Relaxed structures: Mg2Zn3S5

Films of Mg2Zn3S5 with (11-20) faces were cut to different thicknesses. Each has the bulk's composition, and bare surfaces. Indices refer to the conventional cell of the ordered crystal (R3m). The in-plane lattice was held at the bulk's, and all atoms relaxed.

Mg2Zn3S5 (R3m), relaxed in PBEsol:
{"group": "R3m", "cell": {"a": 3.86, "c": 47.648}, "sites": [["Mg", "3a", 0, 0, 0.2683], ["Mg", "3a", 0, 0, 0.5313], ["S", "3a", 0, 0, 0.0822], ["S", "3a", 0, 0, 0.217], ["S", "3a", 0, 0, 0.4798], ["S", "3a", 0, 0, 0.6845], ["S", "3a", 0, 0, 0.9537], ["Zn", "3a", 0, 0, 0.0024], ["Zn", "3a", 0, 0, 0.1308], ["Zn", "3a", 0, 0, 0.7333]]}

The (11-20) surface of Mg2Zn3S5 (R3m), 3.9 Å film, relaxed in PBEsol:
20
Lattice="16.0382 0 0 -0.9289 6.6207 0 0 0 14.93" pbc="T T F"
S 5.273 2.169 6.242
S 11.564 2.476 6.353
S 1.641 3.781 6.365
S 14.284 5.137 6.484
S 7.739 6.421 6.558
Zn 9.542 1.861 7.054
Mg 3.059 2.035 7.054
Zn -0.421 3.437 7.145
Zn 12.286 4.445 7.223
Mg 6.184 4.101 7.323
Mg 6.648 0.791 7.607
Zn 12.751 1.134 7.707
Zn 0.044 0.127 7.785
Zn 9.078 5.172 7.876
Mg 2.594 5.345 7.876
S 14.748 1.826 8.446
S 8.203 3.111 8.372
S 2.105 0.47 8.565
S 11.099 5.786 8.577
S 4.808 5.479 8.688

The (11-20) surface of Mg2Zn3S5 (R3m), 5.8 Å film, relaxed in PBEsol:
30
Lattice="16.0382 0 0 -0.9289 6.6207 0 0 0 16.86" pbc="T T F"
S 5.291 1.953 6.312
S 1.732 3.777 6.319
S 11.701 2.629 6.421
S 8.015 6.618 6.43
S 14.351 5.452 6.456
Mg 6.586 0.03 6.717
Mg 2.958 1.783 6.69
Zn 9.584 2.093 6.92
Zn -0.418 3.643 6.898
Zn 12.287 4.723 6.951
S 2.111 0.346 8.43
Zn 12.524 1.763 8.43
S 14.852 2.088 8.43
Mg 5.924 2.992 8.43
S 8.389 3.364 8.43
Mg 2.372 4.842 8.43
S 4.814 5.17 8.43
Zn 8.775 5.703 8.43
S 11.122 6.045 8.43
Zn 14.893 6.56 8.43
Zn 9.584 2.093 9.94
Zn 12.287 4.723 9.909
Zn -0.418 3.643 9.962
Mg 6.586 0.03 10.143
Mg 2.958 1.783 10.17
S 11.701 2.629 10.439
S 14.351 5.452 10.404
S 8.015 6.618 10.43
S 5.291 1.953 10.548
S 1.732 3.777 10.541

The (11-20) surface of Mg2Zn3S5 (R3m), 7.7 Å film, relaxed in PBEsol:
40
Lattice="16.0382 0 0 -0.9289 6.6207 0 0 0 18.7899" pbc="T T F"
S 5.305 1.941 6.224
S 1.716 3.737 6.248
S 8.963 0.051 6.435
S 11.692 2.67 6.415
S 14.366 5.403 6.493
Mg 2.992 1.799 6.732
Mg 6.621 0.083 6.826
Zn 9.608 2.124 7.022
Zn -0.394 3.607 6.965
Zn 12.319 4.711 7.09
Zn 12.552 1.73 8.327
Mg 5.957 3.062 8.251
Mg 2.386 4.854 8.282
Zn 8.834 5.705 8.349
Zn 14.965 6.576 8.367
S 2.161 0.357 8.458
S 14.864 2.061 8.455
S 8.396 3.397 8.473
S 4.812 5.19 8.47
S 11.152 6.044 8.517
S 8.86 0.087 10.317
S 5.277 1.88 10.32
S 11.616 2.734 10.273
S 1.697 3.667 10.332
S 14.4 5.372 10.334
Zn 9.299 2.395 10.441
Zn 15.43 3.266 10.423
Mg 2.851 1.543 10.508
Zn 12.088 5.04 10.463
Mg 5.493 6.372 10.539
Zn 12.783 1.4 11.699
Zn 0.07 0.297 11.825
Zn 9.143 5.434 11.768
Mg 6.156 3.394 11.964
Mg 2.528 5.11 12.058
S 14.831 2.093 12.297
S 8.498 3.361 12.355
S 11.227 5.98 12.375
S 2.181 0.426 12.542
S 4.841 5.252 12.566
